Sr3Rh7Cu2 (R-3m)

The starting structure is a calculated one from the Alexandria database (agm005616481).

r2SCAN: meta-GGA DFT (our DFT code), gave the structure
HSE06: hybrid DFT (our DFT code), relaxed for itself
PBEsol: plane-wave DFT (our DFT code), relaxed for itself

Computing times, on virtual CPUs of a shared AMD EPYC server
Method | k-points | One run
r2SCAN (our DFT code) | 7×7×7 | 89 s on 1 CPU
r2SCAN (VASP) | 7×7×7 | not given
PBEsol (our DFT code) | 7×7×7 | 54 s on 1 CPU
r2SCAN (our DFT code, second run) | 7×7×7 | 62 s on 1 CPU
HSE06 (our DFT code) | 7×7×7 | 45 s on 16 CPUs
PBEsol+DMFT (w2dynamics) | 8×8×8 | not given
One run is the wall time to compute the 12-atom cell from scratch, at fixed geometry with those k-points, plus any analysis of its bands, orbitals and charges, which differs between methods. DMFT's k-points and times are for primitive cells, which can have fewer atoms, and one run covers its bands and all the iterations of its loop.

HSE06 tends to make a metal's bands too wide and its moments too large, so a GGA is often nearer to measurement. The density of states is a broadened average over interpolated bands, and can be 20% or more from the value at the Fermi level itself.

Formation energy (eV/atom): r2SCAN gives −0.199, HSE06 gives −0.214, PBEsol gives −0.134
Volume per atom (Å³): r2SCAN gives 17.75, HSE06 gives 17.74, PBEsol gives 17.34
Bulk modulus (GPa): PBEsol gives 135
Density of states within 0.4 eV of E_F (states/eV per atom): r2SCAN gives 1.07, HSE06 gives 0.64, PBEsol gives 1.19
Shear modulus (GPa): PBEsol gives 50
Debye temperature from elasticity (K): PBEsol gives 305

It has no band gap in r2SCAN, and the states at the Fermi level are mainly Rh d. It has none in HSE06 either. Dynamical mean-field theory (PBEsol+DMFT in w2dynamics; U = 4.5 eV and J = 0.67 eV on Rh d) describes the paramagnet at 600 K. Such results depend on U and J. The paramagnet is a Fermi liquid. It has a mass enhancement of 1.3 and no large unscreened d moment.

At 0 K, PBEsol finds no imaginary vibration at the zone centre.

The crystal is trigonal (R-3m). Its primitive cell in POSCAR format:
Sr3Rh7Cu2
1.0
2.688 4.6558 0
-2.688 4.6558 0
0 -3.1038 8.5119
Cu Sr Rh
2 3 7
Direct
0.3336 0.3336 0.0009
0.6664 0.6664 0.9991
0 0 0
0.1403 0.1403 0.4208
0.8597 0.8597 0.5792
0.5 0.5 0.5
0.4192 0.9219 0.7602
0.5808 0.0781 0.2398
0.4192 0.4192 0.7602
0.5808 0.5808 0.2398
0.9219 0.4192 0.7602
0.0781 0.5808 0.2398